TiNi2Pb (Fm-3m)

This crystal was modelled from NbNi2Sn (Fm-3m) by replacing Nb by Ti, then replacing Sn by Pb.

We optimised the atoms and lattice with plane-wave r2SCAN in our DFT code, keeping the symmetry. For comparison we relaxed it with the hybrid HSE06 (our DFT code) and PBEsol (our DFT code).

Computing times, on virtual CPUs of a shared Intel Xeon server
Method | k-points | One run
r2SCAN (our DFT code) | 11×11×11 | 39 s on 1 CPU
r2SCAN (VASP) | 11×11×11 | not given
PBEsol (our DFT code) | 11×11×11 | 14 s on 1 CPU
r2SCAN+rVV10 (our DFT code) | 11×11×11 | 16 s on 1 CPU
OFR2 (VASP) | 11×11×11 | not given
HSE06 (our DFT code) | 9×9×9 | 38 s on 4 CPUs
RPA@r2SCAN (VASP) | n/a | not given
One run is the wall time to compute the 4-atom cell from scratch, at fixed geometry with those k-points, plus any analysis of its bands, orbitals and charges, which differs between methods. The RPA's time for a cell covers about twenty starts of its program, on the primitive cell and several k-meshes, which count as one run.

A machine-learned potential finds that this structure, once disturbed, distorts and gains at least 12 meV per atom. The properties listed below are for a state with no moment on Ni. HSE06 tends to make a metal's bands too wide and its moments too large, so a GGA is often nearer to measurement. The density of states is a broadened average over interpolated bands, and can be 20% or more from the value at the Fermi level itself.

The crystal is cubic (Fm-3m). Its primitive cell in JSON:
{"lattice_angstrom": [[0.0, 3.0814, 3.0814], [3.0814, 0.0, 3.0814], [3.0814, 3.0814, 0.0]], "species": ["Ni", "Ni", "Ti", "Pb"], "fractional": [[0.25, 0.25, 0.25], [0.75, 0.75, 0.75], [0.0, 0.0, 0.0], [0.5, 0.5, 0.5]]}

Property | r2SCAN | HSE06 | PBEsol
Formation energy (eV/atom) | −0.141 | −0.231 | −0.167
Volume per atom (Å³) | 14.63 | 14.50 | 14.42
Bulk modulus (GPa) | n/a | 159 | 159
Density of states at E_F (states/eV per atom) | 0.60 | 0.38 | 0.65
Shear modulus (GPa) | n/a | 41 | 23
Highest phonon at Γ (cm⁻¹) | 191 | 200 | 185

It has no band gap in r2SCAN, and the states at the Fermi level are mainly Ni d and Ti d. It has none in HSE06 either.

At 0 K, r2SCAN finds no imaginary vibration at the zone centre, though the machine-learned potential MACE-MPA-0 finds it unstable, with imaginary vibration in a supercell of 32 atoms (down to 75i cm⁻¹). The RPA's numerical error is about 5 meV per atom in a crystal with a clear gap and 15 in one without, or at times three times that, so it doesn't resolve smaller differences. Its formation energies count from magnetic elements whose own energies can be 0.1 to 0.2 eV per atom off. In RPA@r2SCAN (VASP), at the r2SCAN geometry, this crystal's formation energy from the elements is −0.177 eV/atom.